Relaxed structures: InGaN2

One point defect at a time was put into InGaN2: Ga vacancy; N interstitial. The perfect cell has 32 atoms. Its lattice was held, and the atoms relaxed.

A neutral Ga vacancy in InGaN2 (P-4m2), 32-atom cell, spin-polarized, relaxed in PBEsol (VASP):
{"group": "I-42m", "cell": {"a": 9.437, "c": 9.568}, "sites": [["Ga", "2b", 0, 0, 0.5], ["Ga", "4c", 0, 0.5, 0], ["Ga", "8i", 0.2433, 0.2433, 0.5023], ["In", "16j", 0.0033, 0.2505, 0.247], ["N", "8i", 0.1215, 0.1215, 0.3875], ["N", "8i", 0.1478, 0.1478, 0.8753], ["N", "16j", 0.1225, 0.3732, 0.6096]]}

A neutral N interstitial in InGaN2 (P-4m2), 32-atom cell, spin-polarized, relaxed in PBEsol (VASP):
33
Lattice="4.7185 4.7841 4.7185 4.7185 4.7841 -4.7185 -4.7185 4.7841 -4.7185" pbc="T T T"
N 1.118 8.51 -8.264
Ga 2.309 9.543 -7.071
N 3.496 8.5 -5.924
N 1.163 10.655 -5.914
N -0.73 8.223 -5.432
In 2.283 7.198 -4.767
In -2.482 7.038 -4.664
Ga 0.114 9.679 -4.588
N 1.055 3.738 -3.647
N 3.487 5.871 -3.591
N 3.501 10.564 -3.604
N -1.227 5.78 -3.525
N 1.219 8.522 -3.482
Ga 2.16 4.895 -2.541
In 4.756 11.822 -2.465
In -0.01 2.414 -2.362
In -0.066 7.198 -2.418
In 4.671 7.181 -2.38
Ga 2.35 9.566 -2.351
N 3.005 3.439 -1.697
N 1.111 5.871 -1.215
N 3.496 8.508 -1.205
N 8.214 8.5 -1.205
N 1.097 10.564 -1.2
N 5.895 10.564 -1.21
Ga -0.035 4.759 -0.058
Ga 4.642 9.566 -0.059
In 2.321 7.181 -0.03
In 7.058 7.198 0.008
Ga 9.361 9.543 -0.018
N 1.155 3.726 1.135
N 3.505 5.871 1.18
Ga 2.349 4.759 2.326
